Crystal record: Ca2Ag2CTe (P-6m2)

This crystal was derived from Ba2Ag2CTe (P-6m2; itself made from BaAgSb by substitution) by replacing Ba by Sr, then replacing Sr by Ca.

Method
GPAW relaxed the cell in PBEsol, with GPAW's PBE PAW data sets, plane waves to 550 eV, Gaussian smearing of 0.1 eV. A copy was also relaxed with the machine-learned potential PET-OMat-S and PBE (VASP).

Computing times, on virtual CPUs of a shared server
Method | k-points | One run
PBEsol (GPAW) | 10×10×5 | 1.8 min on 2 CPUs
PBE (VASP) | 10×10×5 | not given
LAK (VASP) | 10×10×5 | not given
PET-OMat-S | n/a | under 1 s on 1 CPU
One run is the wall time to compute the 6-atom cell from scratch, at fixed geometry with those k-points, plus any analysis of its bands, orbitals and charges, which differs between methods.

A machine-learned potential finds that this structure, once disturbed, distorts and gains at least 283 meV per atom. The density of states is a broadened average over interpolated bands, and can be 20% or more from the value at the Fermi level itself. The orbitals' densities at the program's own Fermi level add up to more than the PBEsol density of states. Two such values in three are over 10% too low, and some by half. The formation energy's elemental references include diamond-cubic C.

Structure
data_Ca2Ag2CTe
_symmetry_space_group_name_H-M 'P-6m2'
_symmetry_Int_Tables_number 187
_cell_length_a 4.351
_cell_length_b 4.351
_cell_length_c 7.915
_cell_angle_alpha 90
_cell_angle_beta 90
_cell_angle_gamma 120
loop_
_atom_site_label
_atom_site_fract_x
_atom_site_fract_y
_atom_site_fract_z
C1 0.3333 0.6667 0.5
Ag1 0.6667 0.3333 0.5
Ag2 0.3333 0.6667 0
Te1 0.6667 0.3333 0
Ca1 0 0 0.3

Stability
At 0 K, PET-OMat-S finds it unstable, with imaginary vibration at the zone centre (down to 85i cm⁻¹). In PBEsol it is unstable against its elements.

Properties
Property | Method and value
Formation energy (eV/atom) | PBEsol gives 0.081, PET-OMat-S gives 0.079, PBE gives 0.069
Volume per atom (Å³) | PBEsol gives 21.63, PET-OMat-S gives 22.96, PBE gives 22.92
Density of states at E_F (states/eV per atom) | PBEsol gives 0.05, PBE gives 0.04

It has no band gap in PBEsol.